Nb2PdS4 (C2/m)

This crystal was modelled from Nb2PdTe4 (C2/m) by replacing Te by S.

How was it computed?
The geometry is from PBEsol (420 eV cutoff) under symmetry constraints. Values from the hybrid HSE06 and the machine-learned potential PET-MAD-S 1.6 follow a separate relaxation.

Computing times, on virtual CPUs of a shared Intel Xeon server
Method | k-points | One run
PBEsol | 11×7×11 | 2.2 min on 1 CPU
r2SCAN | 11×7×11 | 1.8 min on 1 CPU
HISS | 9×6×9 | 42 s on 8 CPUs
HSE06 | 9×6×9 | 42 s on 8 CPUs
PET-MAD-S 1.6 | n/a | under 1 s on 1 CPU
PBEsol+DMFT (w2dynamics) | 10×6×10 | not given
One run is the wall time to compute the 7-atom cell from scratch, at fixed geometry with those k-points, plus any analysis of its bands, orbitals and charges, which differs between methods. DMFT's k-points and times are for primitive cells, which can have fewer atoms, and one run covers its bands and all the iterations of its loop.

The formation energy's elemental references include the S8 molecule. HSE06 tends to make a metal's bands too wide and its moments too large, so a GGA is often nearer to measurement. The density of states is a broadened average over interpolated bands, and can be 20% or more from the value at the Fermi level itself.

What does the calculation predict?
Property | Method and value
Formation energy (eV/atom) | PBEsol gives −0.988, HSE06 gives −1.007, PET-MAD-S 1.6 gives −1.057
Volume per atom (Å³) | PBEsol gives 16.91, HSE06 gives 17.63, PET-MAD-S 1.6 gives 17.74
Bulk modulus (GPa) | PBEsol gives 109, PET-MAD-S 1.6 gives 87
Density of states at E_F (states/eV per atom) | PBEsol gives 0.54, HSE06 gives 0.24
Shear modulus (GPa) | PBEsol gives 45, PET-MAD-S 1.6 gives 24
Debye temperature from elasticity (K) | PBEsol gives 359, PET-MAD-S 1.6 gives 268

It has no band gap in PBEsol, and the states at the Fermi level are mainly Nb d and S p. It has none in HISS or HSE06 either. Dynamical mean-field theory (PBEsol+DMFT in w2dynamics; U = 3 eV and J = 0.48 eV on Nb d; U = 5.1 eV and J = 0.7 eV on Pd d; a static U of 3 eV on S p) describes the paramagnet at 600 K. Such results depend on U and J, and some true Mott insulators stay metals. The paramagnet is a Fermi liquid. It has a mass enhancement of 1.1 and no large unscreened d moment.

What is known of its stability?
At 0 K, PBEsol finds no imaginary vibration at the zone centre.

Where are the atoms?
The crystal is monoclinic (C2/m). Its primitive cell in extended XYZ format, in Å:
7
Lattice="0 3.3508 0 -2.5155 0 5.5235 6.395 -1.6754 0.0014" pbc="T T T"
Nb 2.511 0 1.687
Nb 1.369 1.675 3.838
Pd 0 0 0
S 0.206 0 2.546
S 3.674 1.675 2.979
S 4.562 0 0.106
S -0.683 1.675 5.419